Monoclinic In2ScAlP3N from first principles

In2ScAlP3N was built from In2GaAlN4 (I-4; itself made from InAlN2 by substitution) by rearranging the Ga and In atoms into a pattern of space group I-42m, then replacing Ga by Sc, then replacing 75% of the N by P in an ordered pattern.

We optimised the atoms and lattice with plane-wave PBE in VASP, keeping the symmetry. For comparison we relaxed it with the machine-learned potential PET-OMAD-S+D3(BJ).

Computing times, on virtual CPUs of a shared server
Method | k-points | One run
PBE (VASP) | 7×7×7 | 5.7 min on 2 CPUs
PET-OMAD-S+D3(BJ) | n/a | under 1 s on 1 CPU
One run is the wall time to compute the 8-atom cell from scratch, at fixed geometry with those k-points, plus any analysis of its bands, orbitals and charges, which differs between methods.

The formation energy's elemental references include orthorhombic P.

Property | Method and value
Band gap (eV) | PBE gives 1.10
Formation energy (eV/atom) | PBE gives −0.491, PET-OMAD-S+D3(BJ) gives −0.475
Volume per atom (Å³) | PBE gives 21.51, PET-OMAD-S+D3(BJ) gives 20.25
Bulk modulus (GPa) | PET-OMAD-S+D3(BJ) gives 82
Harmonic-mean electron mass (m_e) | PBE gives 0.242

In PBE the gap is indirect.

At 0 K, PET-OMAD-S+D3(BJ) finds no imaginary vibration in a supercell of 64 atoms. Its PBE energy of mixing from In2ScAlN4 and In2ScAlP4 in the I-42m structure is +42 meV/atom.

data_In2ScAlP3N
_symmetry_space_group_name_H-M 'Cm'
_symmetry_Int_Tables_number 8
_cell_length_a 8.047
_cell_length_b 7.945
_cell_length_c 6.617
_cell_angle_alpha 90
_cell_angle_beta 125.57
_cell_angle_gamma 90
loop_
_atom_site_label
_atom_site_fract_x
_atom_site_fract_y
_atom_site_fract_z
P1 0.1473 0.2406 0.2663
N1 0.1464 0 0.7286
P2 0.6066 0 0.7126
Al1 0.2454 0 0.528
In1 0.2613 0.2286 0.9788
Sc1 0.8257 0 0.5406